Trigonal ScAlB2N4 from first principles

ScAlB2N4 was modelled from AlBN2 (P3m1; itself made from AlN by substitution) by replacing 50% of the Al by Sc in an ordered pattern. Its cell repeats the parent's along one axis only, so it is a superlattice, whose gap and energy can be far from those of a well-mixed alloy.

Structure relaxed by PBEsol in the program Quantum ESPRESSO. Also run on that structure: the hybrid HSE03 (VASP). Relaxed separately: the machine-learned potential PET-MAD-S 1.6.

A machine-learned potential finds that this structure, once disturbed, distorts and gains at least 295 meV per atom.

Property | Method and value
Band gap (eV) | PBEsol gives 1.90, HSE03 gives 2.89
Formation energy (eV/atom) | PBEsol gives −0.924, PET-MAD-S 1.6 gives −0.949
Volume per atom (Å³) | PBEsol gives 8.98, PET-MAD-S 1.6 gives 9.10
Harmonic-mean electron mass (m_e) | PBEsol gives 1.123
Harmonic-mean hole mass (m_e) | PBEsol gives 0.78

In PBEsol the gap is direct in this ordered cell; the valence edge is mainly N p; the conduction edge is mainly Sc d. Local-orbital LDA in the program CP2K disagrees on the formation energy, giving −1.191 eV/atom.

At 0 K, PBEsol finds it unstable, with imaginary vibration at the zone centre (down to 48i cm⁻¹).

The crystal is trigonal (P3m1). Its primitive cell in fractional coordinates:
a, b, c = 2.921, 2.921, 9.724 Å; α, β, γ = 90°, 90°, 120°
B 0.3333 0.6667 0.9782
B 0.3333 0.6667 0.5036
N 0.6667 0.3333 0.0306
N 0.6667 0.3333 0.5562
N 0.3333 0.6667 0.3497
N 0.3333 0.6667 0.8216
Sc 0.6667 0.3333 0.2483
Al 0.6667 0.3333 0.7517

Computing times, on virtual CPUs of a shared server
Method | k-points | One run
PBEsol (Quantum ESPRESSO) | 11×11×3 | 1.8 min on 1 CPU
r2SCAN (Quantum ESPRESSO) | 11×11×3 | 4 min on 2 CPUs
HSE03 (VASP) | 6×6×2 | not given
One run is the wall time to compute the 8-atom cell from scratch, at fixed geometry with those k-points, plus any analysis of its bands, orbitals and charges, which differs between methods.